Relaxed structures: MgCdZn2O4

In MgCdZn2O4, every O atom was replaced by S or Te. Each began in the structure of MgCdZn2O4, and the atoms and the lattice relaxed within its symmetry.

MgCdZn2O4 (R3m), relaxed in r2SCAN:
{"group": "R3m", "cell": {"a": 3.287, "c": 32.885}, "sites": [["Cd", "3a", 0, 0, 0.752], ["Mg", "3a", 0, 0, 0.9953], ["O", "3a", 0, 0, 0.0545], ["O", "3a", 0, 0, 0.31], ["O", "3a", 0, 0, 0.5643], ["O", "3a", 0, 0, 0.8188], ["Zn", "3a", 0, 0, 0.2505], ["Zn", "3a", 0, 0, 0.5047]]}

MgCdZn2S4 (R3m), relaxed in r2SCAN:
{"group": "R3m", "cell": {"a": 3.931, "c": 38.947}, "sites": [["Cd", "3a", 0, 0, 0.247], ["Mg", "3a", 0, 0, 0.0033], ["S", "3a", 0, 0, 0.1821], ["S", "3a", 0, 0, 0.4369], ["S", "3a", 0, 0, 0.6917], ["S", "3a", 0, 0, 0.9407], ["Zn", "3a", 0, 0, 0.4968], ["Zn", "3a", 0, 0, 0.7516]]}

MgCdZn2S4 (R3m), relaxed in PBEsol:
{"group": "R3m", "cell": {"a": 3.908, "c": 38.723}, "sites": [["Cd", "3a", 0, 0, 0.2468], ["Mg", "3a", 0, 0, 0.0031], ["S", "3a", 0, 0, 0.1821], ["S", "3a", 0, 0, 0.437], ["S", "3a", 0, 0, 0.692], ["S", "3a", 0, 0, 0.9402], ["Zn", "3a", 0, 0, 0.4969], ["Zn", "3a", 0, 0, 0.7518]]}

MgCdZn2Te4 (R3m), relaxed in PBEsol:
{"group": "R3m", "cell": {"a": 4.414, "c": 43.723}, "sites": [["Cd", "3a", 0, 0, 0.2468], ["Mg", "3a", 0, 0, 0.0021], ["Te", "3a", 0, 0, 0.1829], ["Te", "3a", 0, 0, 0.4375], ["Te", "3a", 0, 0, 0.6922], ["Te", "3a", 0, 0, 0.9385], ["Zn", "3a", 0, 0, 0.4977], ["Zn", "3a", 0, 0, 0.7523]]}
